Relaxed structures: Mg4Pt2PdAg

One point defect at a time was put into Mg4Pt2PdAg: Pd-on-Mg antisite (14-fold site); Pd vacancy. The perfect cell has 32 atoms. Its lattice was held, and the atoms relaxed.

A neutral Pd-on-Mg antisite (14-fold site) in Mg4Pt2PdAg (R-3m), 32-atom cell, relaxed in r2SCAN:
{"group": "R3m", "cell": {"a": 8.988, "c": 22.05}, "sites": [["Ag", "3a", 0, 0, 0.4987], ["Ag", "9b", 0.1682, 0.3363, 0.8335], ["Mg", "3a", 0, 0, 0.1222], ["Mg", "3a", 0, 0, 0.3727], ["Mg", "3a", 0, 0, 0.8762], ["Mg", "9b", 0.0003, 0.5002, 0.6274], ["Mg", "9b", 0.0054, 0.5027, 0.3714], ["Mg", "9b", 0.1676, 0.3352, 0.4564], ["Mg", "9b", 0.1698, 0.3396, 0.2127], ["Pd", "3a", 0, 0, 0.0002], ["Pd", "3a", 0, 0, 0.6241], ["Pd", "9b", 0.0027, 0.5013, 0.001], ["Pt", "3a", 0, 0, 0.2487], ["Pt", "3a", 0, 0, 0.7503], ["Pt", "9b", 0.0007, 0.5003, 0.7513], ["Pt", "9b", 0.1691, 0.3383, 0.5821]]}

A neutral Pd-on-Mg antisite (14-fold site) in Mg4Pt2PdAg (R-3m), 32-atom cell, relaxed in PBEsol:
{"group": "R3m", "cell": {"a": 8.957, "c": 21.969}, "sites": [["Ag", "3a", 0, 0, 0.9986], ["Ag", "9b", 0.1681, 0.3361, 0.3336], ["Mg", "3a", 0, 0, 0.376], ["Mg", "3a", 0, 0, 0.6223], ["Mg", "3a", 0, 0, 0.8727], ["Mg", "9b", 0.0001, 0.5, 0.1273], ["Mg", "9b", 0.005, 0.5025, 0.8716], ["Mg", "9b", 0.1677, 0.3354, 0.9565], ["Mg", "9b", 0.1699, 0.3398, 0.7125], ["Pd", "3a", 0, 0, 0.124], ["Pd", "3a", 0, 0, 0.4999], ["Pd", "9b", 0.0015, 0.5008, 0.5009], ["Pt", "3a", 0, 0, 0.2497], ["Pt", "3a", 0, 0, 0.7487], ["Pt", "9b", 0.0005, 0.5002, 0.2512], ["Pt", "9b", 0.1687, 0.3375, 0.0824]]}

A neutral Pd vacancy in Mg4Pt2PdAg (R-3m), 32-atom cell, relaxed in r2SCAN:
{"group": "R-3m", "cell": {"a": 8.988, "c": 22.05}, "sites": [["Ag", "3b", 0, 0, 0.5], ["Ag", "9d", 0, 0.5, 0.5], ["Mg", "6c", 0, 0, 0.1189], ["Mg", "6c", 0, 0, 0.3717], ["Mg", "18h", 0.0026, 0.5013, 0.8776], ["Mg", "18h", 0.0057, 0.5028, 0.6279], ["Pd", "9e", 0, 0.5, 0], ["Pt", "6c", 0, 0, 0.249], ["Pt", "18h", 0.0039, 0.502, 0.2483]]}

A neutral Pd vacancy in Mg4Pt2PdAg (R-3m), 32-atom cell, relaxed in PBEsol:
{"group": "R-3m", "cell": {"a": 8.957, "c": 21.969}, "sites": [["Ag", "3b", 0, 0, 0.5], ["Ag", "9d", 0, 0.5, 0.5], ["Mg", "6c", 0, 0, 0.1189], ["Mg", "6c", 0, 0, 0.3719], ["Mg", "18h", 0.0027, 0.5013, 0.8774], ["Mg", "18h", 0.0062, 0.5031, 0.6279], ["Pd", "9e", 0, 0.5, 0], ["Pt", "6c", 0, 0, 0.2491], ["Pt", "18h", 0.0047, 0.5023, 0.2482]]}
